Relaxed structures: RbNaHgF6

Films of RbNaHgF6 with (11-20) faces were cut to different thicknesses. Each has the bulk's composition, and bare surfaces. The in-plane lattice was held at the bulk's, and all atoms relaxed.

The (11-20) surface of RbNaHgF6 (P312), 8.8 Å film, relaxed in r2SCAN (doubtful: the cells may differ in a second way, such as a distortion that only some of them made, so their differences needn't come from the stated change):
27
Lattice="5.91 0 0 0 10.1024 0 0 0 21.3032" pbc="T T F"
F 4.003 7.024 6.656
F 4.444 9.811 6.805
F 5.255 3.154 7.071
Hg 3.221 8.516 7.626
Na 3.852 1.76 7.79
Rb 5.897 5.334 8.326
F 1.864 7.325 8.411
F 2.353 10.067 8.453
F 2.4 3.3 8.806
F 4.447 7.858 9.439
F 4.326 1.775 9.993
F 4.318 4.978 10.478
Hg 2.955 3.299 10.652
Na 2.955 6.782 10.652
Rb 0 9.753 10.652
F 1.592 4.978 10.825
F 1.584 1.775 11.31
F 1.463 7.858 11.865
F 3.51 3.3 12.498
F 4.046 7.325 12.893
F 3.557 10.067 12.85
Rb 0.013 5.334 12.977
Na 2.058 1.76 13.514
Hg 2.689 8.516 13.677
F 0.654 3.154 14.233
F 1.466 9.811 14.498
F 1.907 7.024 14.647

The (11-20) surface of RbNaHgF6 (P312), 8.8 Å film, relaxed in PBEsol (doubtful: the cells may differ in a second way, such as a distortion that only some of them made, so their differences needn't come from the stated change):
27
Lattice="5.851 0 0 0 10.176 0 0 0 21.3032" pbc="T T F"
F 4.134 7.106 6.625
F 4.415 9.918 6.774
F 5.172 3.194 7.045
Hg 3.245 8.554 7.574
Na 3.756 1.786 7.759
Rb 0.028 5.333 8.274
F 1.915 7.279 8.293
F 2.274 10.065 8.368
F 2.301 3.335 8.799
F 4.406 7.981 9.46
F 4.264 1.812 9.973
F 4.273 5.011 10.402
Hg 2.925 3.342 10.652
Na 2.925 6.853 10.652
Rb 0 9.874 10.652
F 1.578 5.011 10.901
F 1.587 1.812 11.33
F 1.445 7.981 11.843
F 3.55 3.335 12.504
F 3.577 10.065 12.936
Rb 5.823 5.333 13.029
F 3.936 7.279 13.01
Na 2.095 1.786 13.544
Hg 2.606 8.554 13.729
F 0.679 3.194 14.259
F 1.436 9.918 14.529
F 1.717 7.106 14.678

The (11-20) surface of RbNaHgF6 (P312), 8.8 Å film, relaxed in r2SCAN+SOC (doubtful: the cells may differ in a second way, such as a distortion that only some of them made, so their differences needn't come from the stated change):
27
Lattice="5.9033 0 0 0 10.1048 0 0 0 21.3032" pbc="T T F"
F 4 7.032 6.659
F 4.429 9.811 6.803
F 5.247 3.153 7.072
Hg 3.214 8.517 7.626
Na 3.84 1.765 7.783
Rb 5.891 5.327 8.323
F 1.864 7.325 8.408
F 2.339 10.064 8.445
F 2.388 3.3 8.813
F 4.435 7.871 9.437
F 4.308 1.77 9.987
F 4.31 4.98 10.478
Hg 2.952 3.3 10.652
Na 2.952 6.783 10.652
Rb 0 9.765 10.652
F 1.593 4.98 10.825
F 1.595 1.77 11.316
F 1.468 7.871 11.867
F 3.515 3.3 12.49
F 4.039 7.325 12.896
F 3.564 10.064 12.858
Rb 0.012 5.327 12.98
Na 2.064 1.765 13.521
Hg 2.69 8.517 13.677
F 0.657 3.153 14.231
F 1.475 9.811 14.5
F 1.903 7.032 14.644
